Tetragonal Ge6SnSe7 from first principles

Ge6SnSe7 was built from Pb6SnSe7 (I4/mmm; itself made from PbSe by substitution) by replacing Pb by Ge.

We optimised the atoms and lattice with plane-wave PBE, keeping the symmetry. For comparison we relaxed it with the machine-learned potential PET-OMat-S.

Computing times, on virtual CPUs of a shared Intel Xeon (Granite Rapids) server
Method | k-points | One run
PBE | 9×9×9 | 2.7 min on 4 CPUs
PET-OMat-S | n/a | under 1 s on 1 CPU
One run is the wall time to compute the 14-atom cell from scratch, at fixed geometry with those k-points, plus any analysis of its bands, orbitals and charges, which differs between methods.

A machine-learned potential finds that this structure, once disturbed, distorts and gains at least 18 meV per atom.

The crystal is tetragonal (I4/mmm). Its primitive cell in extended XYZ format, in Å:
14
Lattice="0 0 -4.0578 0 -4.0578 0 -20.2165 2.0289 -2.0289" pbc="T T T"
Se -8.737 0 -4.058
Se -11.48 -2.029 -2.029
Se -14.47 0 -4.058
Se -17.19 -2.029 -2.029
Se 0 -2.029 -2.029
Se -3.027 0 -4.058
Se -5.746 -2.029 -2.029
Sn 0 0 0
Ge -5.706 0 -4.058
Ge -8.816 -2.029 -2.029
Ge -11.4 0 -4.058
Ge -14.51 -2.029 -2.029
Ge -17.163 0 -4.058
Ge -3.053 -2.029 -2.029

Sn has 6 Se at 2.87 to 3.03 Å; Ge has 6 Se at 2.66 to 3.07 Å.

Formation energy (eV/atom): PBE gives −0.233, PET-OMat-S gives −0.230
Volume per atom (Å³): PBE gives 23.78, PET-OMat-S gives 24.14

It has no band gap in PBE.

At 0 K, PET-OMat-S finds it unstable, with imaginary vibration at the zone centre (down to 103i cm⁻¹).